BaCd2Pb3S6 (C2/m)

BaCd2Pb3S6 was modelled from CaPbS2 (R-3m) by replacing 33.3% of the Ca by Ba in an ordered pattern, then replacing Ca by Cd.

Structure relaxed by r2SCAN in our DFT code. Also run on that structure: the hybrid HSE06 (VASP). Relaxed separately: PBEsol (our DFT code).

Computing times, on virtual CPUs of a shared AMD EPYC server
Method | k-points | One run
r2SCAN (our DFT code) | 4×4×4 | 80 s on 1 CPU
PBEsol (our DFT code) | 4×4×4 | 44 s on 1 CPU
MS0 (VASP) | 4×4×4 | not given
r2SCAN+SOC (our DFT code) | 4×4×4 | 79 s on 2 CPUs
HSE06 (VASP) | 3×3×2 | not given
RS-DDH (our DFT code) | 3×3×2 | 68 s on 1 CPU
One run is the wall time to compute the 12-atom cell from scratch, at fixed geometry with those k-points, plus any analysis of its bands, orbitals and charges, which differs between methods. One run of RS-DDH (our DFT code) leaves out the run for its permittivity.

A machine-learned potential finds that this structure, once disturbed, distorts and gains at least 12 meV per atom. Spin-orbit coupling is left out of the properties listed below, though the crystal holds Pb. The formation energy's elemental references include the S8 molecule.

The crystal is monoclinic (C2/m). Its primitive cell in POSCAR format:
BaCd2Pb3S6
1.0
-6.232 3.5278 -0.0018
6.2928 3.6332 0.0036
-2.1005 -1.2128 -6.8388
S Ba Cd Pb
6 1 2 3
Direct
0 0.7087 0.224
0.364 0.4393 0.243
0.636 0.0753 0.243
0.636 0.5607 0.757
0 0.2913 0.776
0.364 0.9247 0.757
0 0 0
0.3256 0.6628 0
0.6744 0.3372 0
0.3327 0.1663 0.5
0.6673 0.8337 0.5
0 0.5 0.5

Property | r2SCAN | HSE06 | PBEsol
Band gap (eV) | 1.42 | 1.77 | 0.93
Formation energy (eV/atom) | −0.960 | n/a | −0.791
Volume per atom (Å³) | 25.55 | n/a | 24.59
Bulk modulus (GPa) | n/a | n/a | 59
Harmonic-mean electron mass (m_e) | 0.262 | n/a | 0.226
Harmonic-mean hole mass (m_e) | n/a | n/a | 0.48

In r2SCAN the valence edge is mainly S p.

At 0 K, r2SCAN finds it unstable, with imaginary vibration at the zone centre (down to 57i cm⁻¹).